Relaxed structures: Hf3Ta4NbC8

In Hf3Ta4NbC8, one C atom in 24 (site 2 of 8) was replaced by N, O or P. All runs used one cell of 48 atoms, in which the atoms and the lattice relaxed.

Hf3Ta4NbC8 (Cm), relaxed in r2SCAN+D3(BJ)-ATM:
{"group": "Cm", "cell": {"a": 5.529, "b": 3.192, "c": 20.974, "beta": 95.03}, "sites": [["C", "2a", 0.0625, 0, 0.1873], ["C", "2a", 0.0641, 0.5, 0.6926], ["C", "2a", 0.1858, 0.5, 0.0572], ["C", "2a", 0.1872, 0, 0.5619], ["C", "2a", 0.312, 0, 0.9359], ["C", "2a", 0.3136, 0.5, 0.4407], ["C", "2a", 0.4369, 0, 0.3105], ["C", "2a", 0.4379, 0.5, 0.8139], ["Hf", "2a", 0.1249, 0, 0.3749], ["Hf", "2a", 0.3745, 0, 0.1233], ["Hf", "2a", 0.3756, 0.5, 0.627], ["Nb", "2a", 0.2498, 0.5, 0.2491], ["Ta", "2a", 0.0004, 0.5, 0.5012], ["Ta", "2a", 0.125, 0.5, 0.8749], ["Ta", "2a", 0.2509, 0, 0.753], ["Ta", "2a", 0.4989, 0.5, 0.9966]]}

Hf3Ta4NbC8 (Cm), relaxed in HSE06:
{"group": "Cm", "cell": {"a": 5.525, "b": 3.189, "c": 20.967, "beta": 95.03}, "sites": [["C", "2a", 0.0626, 0, 0.1878], ["C", "2a", 0.0643, 0.5, 0.6929], ["C", "2a", 0.1857, 0.5, 0.057], ["C", "2a", 0.1872, 0, 0.5617], ["C", "2a", 0.312, 0, 0.936], ["C", "2a", 0.3136, 0.5, 0.4407], ["C", "2a", 0.4367, 0, 0.3099], ["C", "2a", 0.438, 0.5, 0.814], ["Hf", "2a", 0.1248, 0, 0.3746], ["Hf", "2a", 0.3746, 0, 0.1234], ["Hf", "2a", 0.3756, 0.5, 0.6271], ["Nb", "2a", 0.2498, 0.5, 0.249], ["Ta", "2a", 0.0003, 0.5, 0.5011], ["Ta", "2a", 0.125, 0.5, 0.875], ["Ta", "2a", 0.251, 0, 0.7533], ["Ta", "2a", 0.4989, 0.5, 0.9965]]}

N substituting for C (site 2 of 8) in Hf3Ta4NbC8 (Cm), 1 in 24, relaxed in r2SCAN:
48
Lattice="-4.7955 2.7678 0.0007 -4.7962 -2.7691 0.0014 1.5942 0.9204 20.9092" pbc="T T T"
C -7.993 0.921 1.211
C -4.796 0.922 1.21
C -1.599 0.923 1.209
Hf -4.792 -0.926 2.579
Hf -1.599 -0.919 2.579
Hf -3.202 1.843 2.579
N -6.395 -0.001 3.872
C -3.198 -0.001 3.912
C -0.001 -0.001 3.911
Nb -3.26 -1.812 5.217
Nb -1.6 0.851 5.216
Nb -4.735 0.957 5.217
C -4.787 -0.93 6.482
C -1.6 -0.912 6.481
C -3.209 1.839 6.481
Hf -6.396 -0.002 7.8
Hf -3.199 -0.001 7.848
Hf -0.002 -0.001 7.847
C -3.203 -1.846 9.213
C -4.795 0.923 9.213
C -1.601 0.918 9.213
Ta -4.802 -0.923 10.477
Ta -6.397 1.84 10.477
Ta -3.198 1.845 10.477
C -6.397 -0.002 11.743
C -3.2 -0.002 11.747
C -0.003 -0.002 11.747
Hf -3.201 -1.848 13.112
Hf -4.798 0.921 13.113
Hf -1.601 0.921 13.112
C -4.799 -0.926 14.484
C -1.602 -0.925 14.484
C -3.199 1.844 14.484
Ta -6.397 -0.002 15.748
Ta -3.2 -0.001 15.747
Ta -0.002 -0.002 15.746
C -3.201 -1.848 17.025
C -4.799 0.92 17.025
C -1.602 0.921 17.024
Ta -4.8 -0.921 18.303
Ta -6.394 1.84 18.303
Ta -3.207 1.839 18.302
C -6.399 -0.003 19.576
C -3.202 -0.003 19.575
C -0.004 -0.002 19.574
Ta -3.202 -1.849 20.838
Ta -1.603 0.92 20.838
Ta -4.8 0.92 20.865

N substituting for C (site 2 of 8) in Hf3Ta4NbC8 (Cm), 1 in 24, relaxed in PBEsol:
48
Lattice="-4.7662 2.751 0.0008 -4.7669 -2.7522 0.0015 1.584 0.9145 20.7888" pbc="T T T"
C -3.179 -1.835 1.208
C -4.766 0.917 1.209
C -1.589 0.916 1.208
Hf -4.765 -0.92 2.566
Hf -1.59 -0.915 2.565
Hf -3.18 1.832 2.565
N -6.356 -0.001 3.869
C -3.179 -0.001 3.898
C -0.001 -0.001 3.897
Nb -3.22 -1.812 5.184
Nb -4.727 0.94 5.184
Nb -1.59 0.869 5.183
C -4.761 -0.923 6.44
C -1.59 -0.91 6.44
C -3.187 1.829 6.44
Hf -6.357 -0.002 7.765
Hf -3.179 -0.001 7.796
Hf -0.002 -0.001 7.795
C -3.182 -1.835 9.155
C -4.767 0.916 9.155
C -1.591 0.913 9.155
Ta -4.772 -0.918 10.414
Ta -6.358 1.83 10.414
Ta -3.18 1.833 10.413
C -6.358 -0.002 11.675
C -3.181 -0.002 11.677
C -0.003 -0.002 11.676
Hf -3.181 -1.837 13.034
Hf -4.769 0.915 13.035
Hf -1.592 0.915 13.034
C -4.77 -0.92 14.397
C -1.592 -0.919 14.397
C -3.18 1.832 14.397
Ta -6.359 -0.003 15.655
Ta -3.18 -0.002 15.654
Ta -0.003 -0.002 15.653
C -3.182 -1.837 16.927
C -4.77 0.914 16.927
C -1.593 0.915 16.926
Ta -4.771 -0.917 18.198
Ta -6.357 1.829 18.198
Ta -3.186 1.829 18.198
C -6.36 -0.003 19.465
C -3.183 -0.003 19.464
C -0.005 -0.003 19.464
Ta -3.183 -1.837 20.726
Ta -4.771 0.914 20.744
Ta -1.593 0.914 20.725

N substituting for C (site 2 of 8) in Hf3Ta4NbC8 (Cm), 1 in 24, relaxed in r2SCAN+D3(BJ)-ATM:
48
Lattice="-4.7863 2.7626 0.0006 -4.787 -2.7638 0.0012 1.5917 0.919 20.8712" pbc="T T T"
C -7.978 0.92 1.209
C -4.787 0.92 1.208
C -1.596 0.921 1.208
Hf -4.783 -0.924 2.574
Hf -1.596 -0.917 2.574
Hf -3.195 1.839 2.574
N -6.383 -0.001 3.867
C -3.192 -0.001 3.905
C -0.001 -0.001 3.904
Nb -3.251 -1.809 5.207
Nb -1.597 0.852 5.206
Nb -4.728 0.954 5.206
C -4.778 -0.928 6.47
C -1.597 -0.911 6.469
C -3.202 1.835 6.469
Hf -6.383 -0.001 7.787
Hf -3.193 -0.001 7.833
Hf -0.001 -0.001 7.832
C -3.196 -1.842 9.195
C -4.786 0.921 9.195
C -1.597 0.917 9.195
Ta -4.792 -0.921 10.458
Ta -6.384 1.837 10.458
Ta -3.191 1.841 10.457
C -6.384 -0.002 11.722
C -3.193 -0.002 11.726
C -0.002 -0.001 11.725
Hf -3.194 -1.844 13.088
Hf -4.789 0.919 13.089
Hf -1.598 0.919 13.088
C -4.789 -0.923 14.457
C -1.599 -0.923 14.456
C -3.193 1.841 14.456
Ta -6.385 -0.002 15.719
Ta -3.193 -0.001 15.718
Ta -0.002 -0.001 15.717
C -3.194 -1.844 16.994
C -4.79 0.919 16.994
C -1.599 0.919 16.993
Ta -4.791 -0.919 18.269
Ta -6.382 1.837 18.269
Ta -3.2 1.837 18.269
C -6.386 -0.003 19.54
C -3.195 -0.003 19.539
C -0.004 -0.002 19.539
Ta -3.195 -1.845 20.801
Ta -4.79 0.918 20.826
Ta -1.599 0.919 20.801

N substituting for C (site 2 of 8) in Hf3Ta4NbC8 (Cm), 1 in 24, relaxed in HSE06:
48
Lattice="-4.7836 2.7607 0.0007 -4.7846 -2.7624 0.0015 1.59 0.918 20.8596" pbc="T T T"
C -7.973 0.918 1.205
C -4.785 0.919 1.205
C -1.595 0.921 1.204
Hf -4.78 -0.925 2.578
Hf -1.595 -0.915 2.577
Hf -3.195 1.837 2.578
N -6.38 -0.002 3.875
C -3.19 -0.001 3.91
C -0.001 0 3.909
Nb -3.256 -1.805 5.201
Nb -1.596 0.845 5.201
Nb -4.72 0.956 5.201
C -4.775 -0.929 6.455
C -1.596 -0.909 6.454
C -3.202 1.833 6.454
Hf -6.38 -0.002 7.772
Hf -3.191 -0.001 7.823
Hf -0.002 -0.001 7.822
C -3.196 -1.841 9.191
C -4.783 0.92 9.19
C -1.597 0.915 9.19
Ta -3.19 1.84 10.45
Ta -4.79 -0.921 10.45
Ta -6.381 1.835 10.45
C -6.381 -0.003 11.711
C -3.192 -0.002 11.716
C -0.003 -0.002 11.715
Hf -3.193 -1.843 13.083
Hf -4.786 0.918 13.083
Hf -1.598 0.918 13.083
C -4.788 -0.924 14.456
C -1.598 -0.922 14.455
C -3.192 1.839 14.455
Ta -6.382 -0.003 15.716
Ta -3.192 -0.002 15.714
Ta -0.003 -0.002 15.714
C -3.194 -1.844 16.987
C -4.788 0.917 16.987
C -1.598 0.918 16.986
Ta -4.789 -0.918 18.261
Ta -6.378 1.835 18.261
Ta -3.2 1.834 18.26
C -6.383 -0.004 19.531
C -3.194 -0.003 19.531
C -0.005 -0.003 19.53
Ta -3.194 -1.845 20.787
Ta -4.788 0.917 20.817
Ta -1.599 0.918 20.786

O substituting for C (site 2 of 8) in Hf3Ta4NbC8 (Cm), 1 in 24, relaxed in r2SCAN:
48
Lattice="-4.8017 2.7722 0.0007 -4.8018 -2.7723 0.0015 1.5958 0.9214 20.9275" pbc="T T T"
C -7.999 0.921 1.209
C -4.806 0.921 1.209
C -1.601 0.93 1.207
Hf -4.765 -0.947 2.553
Hf -1.601 -0.881 2.552
Hf -3.24 1.826 2.554
O -6.403 0 3.785
C -3.201 -0.001 3.905
C -0.001 0 3.904
Nb -3.358 -1.758 5.252
Nb -1.601 0.744 5.252
Nb -4.648 1.013 5.251
C -4.801 -0.927 6.488
C -1.603 -0.923 6.487
C -3.205 1.846 6.486
Hf -6.403 -0.001 7.783
Hf -3.203 -0.001 7.897
Hf -0.002 -0.001 7.896
C -3.208 -1.847 9.23
C -4.799 0.926 9.229
C -1.603 0.917 9.229
Ta -4.813 -0.921 10.497
Ta -6.405 1.837 10.497
Ta -3.197 1.851 10.495
C -6.406 -0.002 11.759
C -3.204 -0.002 11.765
C -0.003 -0.001 11.765
Hf -3.204 -1.85 13.131
Hf -4.805 0.922 13.13
Hf -1.604 0.923 13.131
C -4.804 -0.927 14.499
C -1.604 -0.925 14.499
C -3.205 1.846 14.498
Ta -6.405 -0.002 15.766
Ta -3.205 -0.001 15.762
Ta -4.804 2.769 15.762
C -3.205 -1.85 17.04
C -4.806 0.922 17.037
C -1.604 0.922 17.039
Ta -4.806 -0.915 18.313
Ta -6.396 1.84 18.313
Ta -3.217 1.839 18.315
C -6.407 -0.003 19.587
C -3.206 -0.002 19.586
C -0.005 -0.003 19.585
Ta -3.205 -1.851 20.836
Ta -1.605 0.922 20.835
Ta -4.807 0.921 20.9

O substituting for C (site 2 of 8) in Hf3Ta4NbC8 (Cm), 1 in 24, relaxed in PBEsol:
48
Lattice="-4.7724 2.7552 0.0007 -4.7726 -2.7555 0.0015 1.5861 0.9157 20.7996" pbc="T T T"
C -7.951 0.916 1.207
C -4.776 0.917 1.207
C -1.592 0.922 1.205
Hf -4.738 -0.939 2.541
Hf -1.592 -0.878 2.54
Hf -3.217 1.816 2.542
O -6.364 0 3.796
C -3.182 -0.001 3.89
C -0.001 0 3.889
Nb -3.321 -1.757 5.217
Nb -1.591 0.758 5.216
Nb -4.636 0.997 5.216
C -4.773 -0.92 6.443
C -1.593 -0.918 6.442
C -3.184 1.835 6.441
Hf -6.365 -0.001 7.744
Hf -3.183 -0.001 7.838
Hf -0.002 -0.001 7.838
C -3.187 -1.836 9.168
C -4.771 0.919 9.168
C -1.593 0.913 9.168
Ta -4.782 -0.916 10.427
Ta -6.366 1.828 10.427
Ta -3.179 1.839 10.425
C -6.366 -0.002 11.685
C -3.184 -0.002 11.69
C -0.003 -0.001 11.689
Hf -7.957 0.916 13.048
Hf -4.776 0.916 13.047
Hf -1.594 0.917 13.047
C -4.775 -0.921 14.406
C -1.594 -0.92 14.406
C -3.185 1.835 14.405
Ta -6.367 -0.002 15.667
Ta -3.185 -0.001 15.663
Ta -4.775 2.753 15.663
C -3.186 -1.839 16.935
C -4.776 0.916 16.934
C -1.594 0.916 16.935
Ta -4.776 -0.912 18.202
Ta -6.36 1.83 18.202
Ta -3.195 1.829 18.203
C -6.367 -0.002 19.47
C -3.187 -0.002 19.469
C -4.777 2.752 19.469
Ta -3.186 -1.839 20.719
Ta -1.595 0.916 20.718
Ta -4.777 0.916 20.772

O substituting for C (site 2 of 8) in Hf3Ta4NbC8 (Cm), 1 in 24, relaxed in r2SCAN+D3(BJ)-ATM:
48
Lattice="-4.7923 2.7667 0.0006 -4.7924 -2.7669 0.0013 1.5933 0.9199 20.8878" pbc="T T T"
C -7.983 0.919 1.207
C -4.797 0.92 1.207
C -1.598 0.928 1.206
Hf -4.755 -0.945 2.548
Hf -1.598 -0.879 2.548
Hf -3.233 1.822 2.55
O -6.39 0 3.785
C -3.195 -0.001 3.897
C -0.001 0 3.896
Nb -3.348 -1.757 5.241
Nb -1.598 0.746 5.24
Nb -4.641 1.009 5.24
C -4.792 -0.925 6.475
C -1.599 -0.921 6.474
C -3.198 1.843 6.473
Hf -6.391 -0.001 7.769
Hf -3.196 -0.001 7.88
Hf -0.002 -0.001 7.879
C -3.201 -1.843 9.211
C -4.79 0.924 9.21
C -1.599 0.916 9.21
Ta -4.803 -0.919 10.476
Ta -6.392 1.834 10.476
Ta -3.19 1.847 10.475
C -6.393 -0.002 11.737
C -3.197 -0.002 11.743
C -0.002 -0.001 11.742
Hf -3.197 -1.846 13.106
Hf -4.795 0.921 13.104
Hf -1.6 0.921 13.105
C -4.795 -0.924 14.471
C -1.6 -0.923 14.47
C -3.198 1.843 14.469
Ta -6.392 -0.001 15.736
Ta -3.199 -0.001 15.732
Ta -4.795 2.764 15.732
C -3.198 -1.846 17.008
C -4.796 0.92 17.005
C -1.601 0.92 17.007
Ta -4.796 -0.913 18.279
Ta -6.383 1.837 18.279
Ta -3.21 1.836 18.279
C -3.199 -0.002 19.549
C -4.796 2.764 19.549
C -6.393 -0.002 19.55
Ta -3.199 -1.847 20.798
Ta -1.601 0.92 20.797
Ta -4.797 0.92 20.861

O substituting for C (site 2 of 8) in Hf3Ta4NbC8 (Cm), 1 in 24, relaxed in HSE06:
48
Lattice="-4.7901 2.7654 0.0009 -4.7901 -2.7656 0.0018 1.5908 0.9185 20.8765" pbc="T T T"
C -7.979 0.918 1.204
C -4.795 0.919 1.204
C -1.598 0.928 1.202
Hf -4.753 -0.945 2.553
Hf -1.598 -0.878 2.552
Hf -3.232 1.821 2.556
O -6.388 -0.001 3.788
C -3.194 -0.001 3.901
C -0.001 0 3.9
Nb -3.351 -1.753 5.234
Nb -1.597 0.739 5.233
Nb -4.635 1.011 5.233
C -4.789 -0.926 6.461
C -1.599 -0.919 6.46
C -3.199 1.84 6.458
Hf -6.388 -0.001 7.755
Hf -3.196 -0.001 7.87
Hf -0.002 -0.001 7.87
C -3.201 -1.842 9.206
C -4.787 0.923 9.205
C -1.599 0.914 9.206
Ta -4.801 -0.919 10.471
Ta -6.39 1.833 10.471
Ta -3.19 1.845 10.469
C -6.391 -0.003 11.726
C -3.197 -0.002 11.733
C -0.003 -0.002 11.732
Hf -3.197 -1.846 13.102
Hf -4.793 0.92 13.1
Hf -1.6 0.92 13.101
C -4.793 -0.925 14.471
C -1.601 -0.923 14.47
C -3.198 1.841 14.468
Ta -6.39 -0.002 15.733
Ta -3.199 -0.001 15.73
Ta -4.793 2.761 15.73
C -3.198 -1.846 17.001
C -4.795 0.919 16.997
C -1.601 0.919 17
Ta -4.796 -0.911 18.272
Ta -6.381 1.833 18.272
Ta -3.211 1.833 18.272
C -6.391 -0.003 19.542
C -3.2 -0.003 19.541
C -4.796 2.761 19.541
Ta -7.988 0.918 20.784
Ta -1.602 0.92 20.782
Ta -4.796 0.918 20.85

P substituting for C (site 2 of 8) in Hf3Ta4NbC8 (Cm), 1 in 24, relaxed in r2SCAN:
48
Lattice="-4.8254 2.7851 0.0006 -4.8261 -2.7863 0.0013 1.6045 0.9264 21.0607" pbc="T T T"
C -8.024 0.917 1.139
C -4.844 0.917 1.139
C -1.609 0.95 1.138
Hf -4.739 -0.978 2.487
Hf -1.608 -0.829 2.487
Hf -3.303 1.807 2.487
C -3.217 -0.001 3.935
C 0 0 3.935
P -6.435 -0.001 3.98
Nb -3.366 -1.775 5.339
Nb -1.611 0.759 5.338
Nb -4.68 1.012 5.338
C -4.837 -0.925 6.618
C -6.436 1.845 6.618
C -3.209 1.861 6.617
Hf -6.436 -0.002 7.923
Hf -3.219 -0.001 7.974
Hf -0.001 -0.001 7.973
C -3.224 -1.856 9.336
C -4.823 0.93 9.336
C -1.611 0.922 9.335
Ta -4.831 -0.929 10.595
Ta -6.437 1.852 10.595
Ta -3.219 1.856 10.594
C -6.437 -0.002 11.855
C -3.22 -0.002 11.861
C -0.003 -0.001 11.86
Hf -3.221 -1.858 13.222
Hf -4.828 0.927 13.223
Hf -1.611 0.926 13.222
C -4.829 -0.931 14.588
C -1.612 -0.93 14.588
C -3.219 1.855 14.588
Ta -6.437 -0.003 15.847
Ta -3.219 -0.002 15.847
Ta -0.002 -0.001 15.847
C -3.221 -1.86 17.121
C -4.829 0.926 17.119
C -1.612 0.927 17.12
Ta -4.83 -0.924 18.393
Ta -6.432 1.85 18.393
Ta -3.228 1.851 18.391
C -6.44 -0.004 19.659
C -3.219 -0.003 19.658
C -0.003 0 19.658
Ta -8.047 0.924 20.914
Ta -1.613 0.927 20.912
Ta -4.829 0.926 20.951

P substituting for C (site 2 of 8) in Hf3Ta4NbC8 (Cm), 1 in 24, relaxed in PBEsol:
48
Lattice="-4.7955 2.7679 0.0007 -4.7961 -2.7691 0.0013 1.5943 0.9205 20.9359" pbc="T T T"
C -7.973 0.91 1.137
C -4.815 0.911 1.137
C -1.599 0.946 1.136
Hf -4.711 -0.972 2.473
Hf -1.598 -0.825 2.472
Hf -3.282 1.796 2.473
C -3.197 -0.001 3.923
C -0.001 0 3.922
P -6.395 -0.001 3.958
Nb -3.335 -1.769 5.312
Nb -1.6 0.765 5.312
Nb -4.662 1 5.312
C -4.812 -0.916 6.573
C -6.396 1.827 6.573
C -3.183 1.853 6.572
Hf -6.396 -0.001 7.886
Hf -3.199 -0.001 7.924
Hf -0.001 -0.001 7.923
C -3.203 -1.845 9.277
C -4.794 0.923 9.277
C -1.601 0.917 9.276
Ta -4.8 -0.924 10.529
Ta -6.397 1.841 10.529
Ta -3.199 1.844 10.528
C -6.398 -0.003 11.785
C -3.2 -0.002 11.788
C -0.003 -0.001 11.788
Hf -3.201 -1.847 13.141
Hf -4.798 0.921 13.142
Hf -1.601 0.92 13.141
C -4.799 -0.925 14.498
C -1.602 -0.925 14.498
C -3.199 1.844 14.497
Ta -6.398 -0.003 15.751
Ta -3.199 -0.002 15.751
Ta -0.003 -0.001 15.75
C -3.201 -1.848 17.018
C -4.799 0.92 17.018
C -1.602 0.921 17.018
Ta -4.8 -0.921 18.284
Ta -6.394 1.84 18.284
Ta -3.205 1.84 18.282
C -6.4 -0.004 19.543
C -3.2 -0.003 19.543
C -0.004 -0.001 19.543
Ta -7.997 0.919 20.798
Ta -4.8 0.92 20.823
Ta -1.603 0.921 20.796

P substituting for C (site 2 of 8) in Hf3Ta4NbC8 (Cm), 1 in 24, relaxed in r2SCAN+D3(BJ)-ATM:
48
Lattice="-4.8158 2.7797 0.0006 -4.8165 -2.7808 0.0011 1.6018 0.9248 21.0216" pbc="T T T"
C -8.008 0.915 1.138
C -4.835 0.915 1.137
C -1.605 0.948 1.137
Hf -4.73 -0.976 2.483
Hf -1.605 -0.828 2.482
Hf -3.296 1.804 2.483
C -3.211 -0.001 3.928
C 0 0 3.928
P -6.422 -0.001 3.971
Nb -3.357 -1.772 5.329
Nb -1.607 0.759 5.328
Nb -4.673 1.009 5.328
C -4.828 -0.922 6.605
C -6.423 1.841 6.605
C -3.202 1.858 6.604
Hf -6.423 -0.001 7.909
Hf -3.212 -0.001 7.958
Hf -0.001 -0.001 7.958
C -3.217 -1.852 9.318
C -4.813 0.928 9.317
C -1.607 0.92 9.317
Ta -4.821 -0.927 10.575
Ta -6.424 1.849 10.575
Ta -3.212 1.852 10.574
C -6.424 -0.002 11.834
C -3.213 -0.002 11.839
C -0.002 -0.001 11.838
Hf -3.214 -1.855 13.197
Hf -4.818 0.925 13.198
Hf -1.608 0.924 13.197
C -4.819 -0.929 14.561
C -1.608 -0.928 14.56
C -3.212 1.852 14.56
Ta -6.424 -0.002 15.818
Ta -3.213 -0.002 15.818
Ta -0.002 -0.001 15.817
C -3.214 -1.856 17.089
C -4.819 0.924 17.088
C -1.608 0.925 17.088
Ta -4.82 -0.922 18.358
Ta -6.419 1.847 18.358
Ta -3.22 1.847 18.357
C -6.427 -0.004 19.622
C -3.212 -0.003 19.622
C -0.003 0 19.622
Ta -8.03 0.923 20.876
Ta -4.819 0.924 20.912
Ta -1.609 0.925 20.875

P substituting for C (site 2 of 8) in Hf3Ta4NbC8 (Cm), 1 in 24, relaxed in HSE06:
48
Lattice="-4.8134 2.7779 0.0007 -4.8144 -2.7796 0.0015 1.6 0.9238 21.0105" pbc="T T T"
C -8.005 0.914 1.136
C -4.831 0.915 1.135
C -1.605 0.947 1.134
Hf -4.729 -0.975 2.487
Hf -1.604 -0.829 2.486
Hf -3.293 1.803 2.487
C -3.21 -0.001 3.935
C 0 0 3.934
P -6.419 -0.002 3.982
Nb -3.363 -1.767 5.323
Nb -1.607 0.75 5.323
Nb -4.664 1.012 5.322
C -4.825 -0.923 6.588
C -6.42 1.84 6.588
C -3.202 1.856 6.587
Hf -6.42 -0.002 7.897
Hf -3.211 -0.001 7.947
Hf -0.002 -0.001 7.947
C -3.217 -1.852 9.313
C -4.811 0.927 9.312
C -1.607 0.918 9.312
Ta -4.819 -0.928 10.567
Ta -6.421 1.848 10.567
Ta -3.211 1.851 10.566
C -6.422 -0.003 11.823
C -3.212 -0.002 11.828
C -0.003 -0.001 11.828
Hf -3.214 -1.854 13.193
Hf -4.816 0.924 13.193
Hf -1.607 0.923 13.192
C -4.817 -0.929 14.559
C -1.608 -0.928 14.559
C -3.212 1.85 14.559
Ta -6.422 -0.003 15.814
Ta -3.212 -0.002 15.815
Ta -0.003 -0.002 15.814
C -3.213 -1.855 17.082
C -4.818 0.923 17.081
C -1.608 0.924 17.082
Ta -3.22 1.845 18.35
Ta -4.819 -0.922 18.351
Ta -6.416 1.845 18.351
C -6.425 -0.005 19.614
C -3.212 -0.003 19.614
C -0.004 -0.001 19.613
Ta -8.027 0.921 20.864
Ta -4.818 0.923 20.9
Ta -1.61 0.924 20.862
